Cubic TiMoNiAl from first principles

TiMoNiAl was derived from TiRuNiAl (F-43m) by replacing Ru by Mo.

We optimised the atoms and lattice with plane-wave r2SCAN in our DFT code, keeping the symmetry. For comparison we relaxed it with PBEsol (our DFT code).

Computing times, on virtual CPUs of a shared AMD EPYC server
Method | k-points | One run
r2SCAN (our DFT code) | 10×10×10 | 20 s on 1 CPU
PBEsol (our DFT code) | 10×10×10 | 14 s on 1 CPU
SCAN (VASP) | 10×10×10 | not given
HSE06 (our DFT code) | 8×8×8 | 45 s on 2 CPUs
RPA@r2SCAN (VASP) | n/a | not given
One run is the wall time to compute the 4-atom cell from scratch, at fixed geometry with those k-points, plus any analysis of its bands, orbitals and charges, which differs between methods. The RPA's time for a cell covers about twenty starts of its program, on the primitive cell and several k-meshes, which count as one run.

The properties listed below are for a state with no moment on Ni. The plasma energy is the unscreened one, from the bands' slopes on the Fermi surface, which was sampled on a fine grid of its own, and not on the k-mesh. It is not the plasmon's energy, which is shifted by transitions between bands. Among metals that have been measured, Drude fits to optical data mostly come within 10% of such values for simple and noble metals. They are up to about 40% lower for transition metals and their compounds, and lower still for strongly correlated ones. The resistivity is only the part that phonons cause in a perfect, ordered crystal, by the Boltzmann equation with harmonic phonons and no thermal expansion. In tests, half of 74 compounds measured 1.1 to 2 times r2SCAN's value, or 1.2 to 2.1 times PBEsol's, in part from their defects. A quarter measured more, carbides often several times as much, and a few about a third less than was computed. With a mean free path under about 3 nm a real metal's resistivity begins to saturate. That is left out, and may be why PBEsol puts titanium's and vanadium's about 25% high. Vanadium's is 60% high in r2SCAN, which makes its coupling too strong.

The crystal is cubic (F-43m). Its primitive cell in POSCAR format:
TiMoNiAl
1.0
0 3.0338 3.0338
3.0338 0 3.0338
3.0338 3.0338 0
Al Ti Ni Mo
1 1 1 1
Direct
0.5 0.5 0.5
0 0 0
0.75 0.75 0.75
0.25 0.25 0.25

Method | Formation energy (eV/atom) | Volume per atom (Å³) | Resistivity from phonons at 300 K (mean over directions), in μΩ cm | Drude plasma energy (mean over directions), in eV
r2SCAN | −0.233 | 13.96 | n/a | 4.18
PBEsol | −0.222 | 13.75 | 54.5 | 4.15

It has no band gap in r2SCAN, and the states at the Fermi level are mainly Mo d and Ti d. It has none in HSE06 either.

At 0 K, r2SCAN finds no imaginary vibration in a supercell of 256 atoms. The RPA's numerical error is about 5 meV per atom in a crystal with a clear gap and 15 in one without, or at times three times that, so it doesn't resolve smaller differences. Its formation energies count from magnetic elements whose own energies can be 0.1 to 0.2 eV per atom off. In RPA@r2SCAN (VASP), at the r2SCAN geometry, this crystal's formation energy from the elements is −0.193 eV/atom.